Relaxed structures: ZnFe2O4

In ZnFe2O4, one Fe atom in 8 was replaced by Co or Ni. All runs used one cell of 28 atoms, in which the atoms and the lattice relaxed.

Co substituting for Fe in ZnFe2O4 (I41/amd), 1 in 8, spin-polarized, relaxed in PBE (VASP):
{"group": "P2/m", "cell": {"a": 5.946, "b": 5.94, "c": 8.551, "beta": 90.26}, "sites": [["Co", "1d", 0.5, 0, 0], ["Fe", "1a", 0, 0, 0], ["Fe", "1f", 0, 0.5, 0.5], ["Fe", "1h", 0.5, 0.5, 0.5], ["Fe", "4o", 0.2528, 0.2496, 0.7521], ["O", "2m", 0.0257, 0, 0.7622], ["O", "2m", 0.4858, 0, 0.7725], ["O", "2n", 0.0236, 0.5, 0.7446], ["O", "2n", 0.4785, 0.5, 0.737], ["O", "4o", 0.2486, 0.2698, 0.5111], ["O", "4o", 0.2587, 0.2221, 0.9927], ["Zn", "2m", 0.2483, 0, 0.3711], ["Zn", "2n", 0.2539, 0.5, 0.1244]]}

Ni substituting for Fe in ZnFe2O4 (I41/amd), 1 in 8, spin-polarized, relaxed in PBE (VASP):
{"group": "P2/m", "cell": {"a": 5.916, "b": 5.94, "c": 8.552, "beta": 90.4}, "sites": [["Fe", "1b", 0, 0.5, 0], ["Fe", "1e", 0.5, 0.5, 0], ["Fe", "1g", 0.5, 0, 0.5], ["Fe", "4o", 0.2482, 0.2477, 0.7472], ["Ni", "1c", 0, 0, 0.5], ["O", "2m", 0.0265, 0, 0.7393], ["O", "2m", 0.4813, 0, 0.747], ["O", "2n", 0.0111, 0.5, 0.7752], ["O", "2n", 0.4705, 0.5, 0.763], ["O", "4o", 0.238, 0.278, 0.9923], ["O", "4o", 0.256, 0.2304, 0.5117], ["Zn", "2m", 0.2403, 0, 0.1235], ["Zn", "2n", 0.2551, 0.5, 0.3726]]}
